Relaxed structures: HfZrTi2O8

One point defect at a time was put into HfZrTi2O8: O vacancy (site 2 of 8); Ti vacancy (site 1 of 2). The perfect cell has 36 atoms. Its lattice was held, and the atoms relaxed.

HfZrTi2O8 (Cm), relaxed in r2SCAN:
{"group": "Cm", "cell": {"a": 10.848, "b": 3.892, "c": 7.775, "beta": 111.11}, "sites": [["Hf", "2a", 0.01, 0, 0.5048], ["O", "2a", 0.0269, 0.5, 0.015], ["O", "2a", 0.0637, 0.5, 0.5303], ["O", "2a", 0.185, 0, 0.0939], ["O", "2a", 0.2214, 0, 0.609], ["O", "2a", 0.2945, 0.5, 0.8912], ["O", "2a", 0.2989, 0.5, 0.4051], ["O", "2a", 0.4535, 0.5, 0.222], ["O", "2a", 0.4562, 0.5, 0.7333], ["Ti", "2a", 0.2603, 0.5, 0.6282], ["Ti", "2a", 0.4894, 0.5, 0.9965], ["Zr", "2a", 0.2403, 0.5, 0.1207]]}

A neutral O vacancy (site 2 of 8) in HfZrTi2O8 (Cm), 36-atom cell, relaxed in r2SCAN:
35
Lattice="-2.8536 0 7.2329 5.4237 -5.8384 0.0396 5.4237 5.8384 0.0396" pbc="T T T"
Ti 0.053 0 0.045
Ti 5.516 -1.939 0.068
Ti 5.516 1.939 0.068
O 7.33 -1.916 0.838
O 7.33 1.916 0.838
O -0.241 0 1.926
O 5.156 -1.963 1.974
O 5.156 1.963 1.974
Ti 6.976 -1.936 2.735
Ti 1.577 0 2.698
Ti 6.976 1.936 2.735
O 1.952 -1.936 2.769
O 1.952 1.936 2.769
O 7.334 0 2.914
O 3.405 -3.905 3.442
O 3.457 0 3.364
O 3.405 3.905 3.442
Hf 3.915 -1.953 3.61
Hf 3.915 1.953 3.61
Hf 9.366 0 3.689
O 0.482 0 4.339
O 5.919 -2.008 4.356
O 5.919 2.008 4.356
O 3.684 -1.94 5.658
O -1.684 0 5.698
O 3.684 1.94 5.658
Zr 5.715 -1.951 6.413
Zr 0.296 0 6.373
Zr 5.715 1.951 6.413
O 6.176 0 6.592
O 0.767 -1.93 6.695
O 0.767 1.93 6.695
O 2.3 -3.89 7.14
O 2.3 3.89 7.14
O 2.317 0 7.166

A neutral Ti vacancy (site 1 of 2) in HfZrTi2O8 (Cm), 36-atom cell, spin-polarized, relaxed in r2SCAN:
35
Lattice="-2.8536 0 7.2329 5.4237 -5.8384 0.0396 5.4237 5.8384 0.0396" pbc="T T T"
Ti 5.591 -1.885 0.098
Ti 5.591 1.885 0.098
O 7.36 -1.994 0.862
O 7.36 1.994 0.862
O 2.255 0 1
O 5.092 -2.056 1.95
O -0.257 0 1.942
O 5.092 2.056 1.95
Ti 1.457 0 2.563
Ti 6.934 -1.983 2.767
O 7.267 0 2.799
Ti 6.934 1.983 2.767
O 1.833 -1.946 2.927
O 1.833 1.946 2.927
O 3.325 -3.887 3.472
Hf 9.276 0 3.458
O 3.325 3.887 3.472
Hf 3.857 -1.924 3.622
O 3.35 0 3.585
Hf 3.857 1.924 3.622
O 5.864 -1.873 4.349
O 5.864 1.873 4.349
O 0.192 0 4.479
O -1.718 0 5.616
O 3.713 -2.011 5.68
O 3.713 2.011 5.68
Zr 5.763 -1.882 6.405
Zr 5.763 1.882 6.405
Zr 0.344 0 6.536
O 0.902 -1.969 6.64
O 0.902 1.969 6.64
O 6.061 0 6.741
O 2.555 -3.865 6.774
O 2.555 3.865 6.774
O 2.419 0 7.168

A neutral Ti vacancy (site 1 of 2) in HfZrTi2O8 (Cm), 36-atom cell, spin-polarized, relaxed in PBEsol:
35
Lattice="-2.846 0 7.2145 5.4084 -5.822 0.0392 5.4084 5.822 0.0392" pbc="T T T"
Ti 5.554 -1.879 0.089
Ti 5.554 1.879 0.089
O 7.332 -1.947 0.847
O 7.332 1.947 0.847
O 2.266 0 1.055
O 5.083 -2.005 1.944
O 5.083 2.005 1.944
O -0.27 0 1.965
Ti 1.418 0 2.608
Ti 6.923 -1.965 2.748
Ti 6.923 1.965 2.748
O 7.252 0 2.828
O 1.821 -1.953 2.909
O 1.821 1.953 2.909
O 3.33 -3.871 3.427
O 3.33 3.871 3.427
Hf 9.257 0 3.518
Hf 3.847 -1.918 3.587
O 3.321 0 3.64
Hf 3.847 1.918 3.587
O 5.844 -1.874 4.338
O 5.844 1.874 4.338
O 0.303 0 4.446
O 3.702 -2.036 5.649
O -1.615 0 5.568
O 3.702 2.036 5.649
Zr 5.777 -1.884 6.386
Zr 5.777 1.884 6.386
Zr 0.291 0 6.535
O 2.508 -3.753 6.706
O 0.829 -1.957 6.711
O 6.094 0 6.721
O 0.829 1.957 6.711
O 2.508 3.753 6.706
O 2.408 0 7.053
